Relaxed structures: Ni2GeO4

In Ni2GeO4, every Ge atom was replaced by Sn or Pb. Each began in the structure of Ni2GeO4, and the atoms and the lattice relaxed within its symmetry.

Ni2GeO4 (Fd-3m), spin-polarized, relaxed in HISS:
{"group": "Fd-3m", "origin": 2, "cell": {"a": 8.193}, "sites": [["Ge", "8b", 0.125, 0.125, 0.625], ["Ni", "16c", 0, 0, 0], ["O", "32e", 0.0008, 0.0008, 0.7492]]}

Ni2SnO4 (Fd-3m), spin-polarized, not the ground state, relaxed in r2SCAN+rVV10:
{"group": "Fd-3m", "origin": 2, "cell": {"a": 8.504}, "sites": [["Ni", "16c", 0, 0, 0], ["O", "32e", 0.009, 0.009, 0.241], ["Sn", "8b", 0.125, 0.125, 0.625]]}

Ni2PbO4 (Fd-3m), spin-polarized, relaxed in PBEsol (doubtful):
{"group": "Fd-3m", "origin": 2, "cell": {"a": 8.665}, "sites": [["Ni", "16c", 0, 0, 0], ["O", "32e", 0.023, 0.023, 0.227], ["Pb", "8b", 0.125, 0.125, 0.625]]}

Ni2PbO4 (Fd-3m), spin-polarized, relaxed in r2SCAN+rVV10:
{"group": "Fd-3m", "origin": 2, "cell": {"a": 8.65}, "sites": [["Ni", "16c", 0, 0, 0], ["O", "32e", 0.0153, 0.0153, 0.2347], ["Pb", "8b", 0.125, 0.125, 0.625]]}

Ni2PbO4 (Fd-3m), spin-polarized, relaxed in HISS:
{"group": "Fd-3m", "origin": 2, "cell": {"a": 8.629}, "sites": [["Ni", "16c", 0, 0, 0], ["O", "32e", 0.0114, 0.0114, 0.2386], ["Pb", "8b", 0.125, 0.125, 0.625]]}

Ni2PbO4 (Fd-3m), spin-polarized, relaxed in HSE06:
{"group": "Fd-3m", "origin": 2, "cell": {"a": 8.676}, "sites": [["Ni", "16c", 0, 0, 0], ["O", "32e", 0.0125, 0.0125, 0.2375], ["Pb", "8b", 0.125, 0.125, 0.625]]}

Ni2SnO4 (Fd-3m), held on the lattice of Ni2GeO4, spin-polarized, relaxed in r2SCAN:
{"group": "Fd-3m", "origin": 2, "cell": {"a": 8.222}, "sites": [["Ni", "16c", 0, 0, 0], ["O", "32e", 0.0098, 0.0098, 0.2402], ["Sn", "8b", 0.125, 0.125, 0.625]]}

Ni2SnO4 (Fd-3m), held on the lattice of Ni2GeO4, spin-polarized, relaxed in PBEsol:
{"group": "Fd-3m", "origin": 2, "cell": {"a": 8.2}, "sites": [["Ni", "16c", 0, 0, 0], ["O", "32e", 0.0115, 0.0115, 0.2385], ["Sn", "8b", 0.125, 0.125, 0.625]]}

Ni2SnO4 (Fd-3m), held on the lattice of Ni2GeO4, spin-polarized, relaxed in r2SCAN+rVV10:
{"group": "Fd-3m", "origin": 2, "cell": {"a": 8.2}, "sites": [["Ni", "16c", 0, 0, 0], ["O", "32e", 0.0099, 0.0099, 0.2401], ["Sn", "8b", 0.125, 0.125, 0.625]]}

Ni2SnO4 (Fd-3m), held on the lattice of Ni2GeO4, spin-polarized, relaxed in HSE06:
{"group": "Fd-3m", "origin": 2, "cell": {"a": 8.23}, "sites": [["Ni", "16c", 0, 0, 0], ["O", "32e", 0.009, 0.009, 0.241], ["Sn", "8b", 0.125, 0.125, 0.625]]}
